Relaxed structures: CrZn4

Films of CrZn4 with (110) faces were cut to different thicknesses. Each has the bulk's composition, and bare surfaces. Indices refer to the conventional cell of the ordered crystal (I4/m). On the cubic axes of the simpler crystal in which Cr and Zn aren't told apart, (110) is of the type {210}. The in-plane lattice was held at the bulk's, and all atoms relaxed.

CrZn4 (I4/m), spin-polarized, relaxed in PBEsol:
{"group": "I4/m", "cell": {"a": 5.951, "c": 3.914}, "sites": [["Cr", "2a", 0, 0, 0], ["Zn", "8h", 0.0916, 0.7025, 0.5]]}

The (110) surface of CrZn4 (I4/m), 4.2 Å film, spin-polarized, relaxed in r2SCAN:
5
Lattice="3.9709 0 0 -1.9854 4.2506 0 0 0 16.2732" pbc="T T F"
Zn 0 0.929 6.717
Zn 1.985 2.545 7.069
Cr 1.985 0 8.137
Zn 0 1.706 9.204
Zn 1.985 3.322 9.556

The (110) surface of CrZn4 (I4/m), 4.2 Å film, spin-polarized, relaxed in PBEsol:
5
Lattice="3.9138 0 0 -1.9569 4.2082 0 0 0 16.2732" pbc="T T F"
Zn 0 0.853 6.723
Zn 1.957 2.484 7.124
Cr 1.957 0 8.137
Zn 0 1.724 9.149
Zn 1.957 3.355 9.55

The (110) surface of CrZn4 (I4/m), 8.4 Å film, spin-polarized, relaxed in r2SCAN:
10
Lattice="3.9709 0 0 -1.9854 4.2506 0 0 0 20.4805" pbc="T T F"
Zn 0 0.764 6.646
Zn 1.985 2.416 7.18
Cr 0 4.086 8.012
Zn 0 1.586 9.08
Zn 1.985 3.356 9.761
Zn 1.985 0.894 10.719
Zn 0 2.664 11.4
Cr 0 0.164 12.469
Zn 1.985 1.835 13.3
Zn 0 3.487 13.834

The (110) surface of CrZn4 (I4/m), 8.4 Å film, spin-polarized, relaxed in PBEsol:
10
Lattice="3.9138 0 0 -1.9569 4.2082 0 0 0 20.4805" pbc="T T F"
Zn 0 0.736 6.663
Zn 1.957 2.39 7.224
Cr 0 4.067 8.054
Zn 0 1.584 9.071
Zn 1.957 3.336 9.763
Zn 1.957 0.872 10.718
Zn 0 2.624 11.41
Cr 0 0.141 12.426
Zn 1.957 1.818 13.257
Zn 0 3.472 13.818

The (110) surface of CrZn4 (I4/m), 12.6 Å film, spin-polarized, relaxed in r2SCAN:
15
Lattice="3.9709 0 0 -1.9854 4.2506 0 0 0 24.6878" pbc="T T F"
Zn 0 0.821 6.639
Zn 1.985 2.458 7.172
Cr 0 4.115 7.99
Zn 0 1.609 9.082
Zn 1.985 3.366 9.733
Zn 1.985 0.876 10.688
Zn 0 2.607 11.472
Cr 0 0 12.344
Zn 1.985 1.644 13.216
Zn 0 3.375 14
Zn 0 0.885 14.954
Zn 1.985 2.642 15.606
Cr 1.985 0.136 16.698
Zn 0 1.792 17.516
Zn 1.985 3.43 18.049

The (110) surface of CrZn4 (I4/m), 12.6 Å film, spin-polarized, relaxed in PBEsol:
15
Lattice="3.9138 0 0 -1.9569 4.2082 0 0 0 24.6878" pbc="T T F"
Zn 0 0.767 6.668
Zn 1.957 2.419 7.226
Cr 0 4.087 8.06
Zn 0 1.599 9.089
Zn 1.957 3.338 9.761
Zn 1.957 0.849 10.705
Zn 0 2.573 11.491
Cr 0 0 12.344
Zn 1.957 1.635 13.196
Zn 0 3.359 13.983
Zn 0 0.87 14.926
Zn 1.957 2.609 15.599
Cr 1.957 0.122 16.628
Zn 0 1.789 17.462
Zn 1.957 3.441 18.019
